Computed properties of Cu2HgSiTe4 (Ama2)

This crystal was derived from Cu2HgSiTe4 (I-42m) by rearranging the Cu and Hg atoms into a pattern of space group Ama2.

Structure relaxed by r2SCAN in the program VASP. Also run on that structure: the hybrid PBE0 (VASP). Relaxed separately: PBEsol (VASP).

Computing times, on virtual CPUs of a shared Intel Xeon server
Method | k-points | One run
r2SCAN (VASP) | 4×4×3 | not given
r2SCAN (GPAW) | 4×4×3 | 5.3 min on 8 CPUs
PBEsol (VASP) | 4×4×3 | not given
r2SCAN+D3(BJ) (VASP) | 4×4×3 | not given
PBE0 (VASP) | 2×2×2 | not given
One run is the wall time to compute the 16-atom cell from scratch, at fixed geometry with those k-points, plus any analysis of its bands, orbitals and charges, which differs between methods.

Spin-orbit coupling is left out of the properties listed below, though the crystal holds Hg and Te.

The crystal is orthorhombic (Ama2). Its primitive cell in extended XYZ format, in Å:
16
Lattice="3.0514 3.0514 6.0841 -3.0514 -3.0514 6.0841 6.0595 -6.0595 0" pbc="T T T"
Si -0.038 -0.038 6.077
Si 0.017 -6.043 6.077
Cu -0.011 -3.041 3.132
Cu 3.019 -6.07 3.132
Cu -2.978 -2.978 6.095
Cu 2.956 -3.103 6.095
Hg 3.019 -6.07 9
Hg -0.011 -3.041 9
Te 1.405 -1.659 1.441
Te 4.689 -4.435 7.525
Te 1.624 -1.371 7.525
Te 4.401 -4.654 1.441
Te -1.499 -1.499 4.554
Te 4.563 -1.496 4.763
Te 1.518 1.518 4.763
Te 1.477 -4.582 4.554

Property | r2SCAN | PBE0 | PBEsol
Band gap (eV) | 0.30 | 1.48 | 0.00
Formation energy (eV/atom) | −0.122 | n/a | −0.056
Volume per atom (Å³) | 28.12 | n/a | 27.46
Harmonic-mean electron mass (m_e) | 0.065 | n/a | n/a
Harmonic-mean hole mass (m_e) | 0.14 | n/a | n/a

In r2SCAN the gap is direct in this ordered cell; the valence edge is mainly Te p and Cu d.

At 0 K, local-orbital LDA in the program CP2K finds no imaginary vibration at the zone centre. In r2SCAN another ordering, of space group Fmm2, lies 30 meV/atom lower.